Relaxed structures: Pb2HfSnO6

In Pb2HfSnO6, every Pb atom was replaced by Ca, Sr or Ba. Each began in the structure of Pb2HfSnO6, and the atoms and the lattice relaxed within its symmetry.

Ca2HfSnO6 (Amm2), unstable to distortion according to a learned potential, relaxed in PBEsol (VASP):
{"group": "Amm2", "cell": {"a": 4.039, "b": 8.06, "c": 8.252}, "sites": [["Ca", "4d", 0, 0.2468, 0.6768], ["Hf", "2b", 0.5, 0, 0.4746], ["O", "2a", 0, 0, 0.0118], ["O", "2a", 0, 0, 0.5074], ["O", "2b", 0.5, 0, 0.2356], ["O", "2b", 0.5, 0, 0.7366], ["O", "4e", 0.5, 0.2498, 0.5059], ["Sn", "2b", 0.5, 0, 0.9785]]}
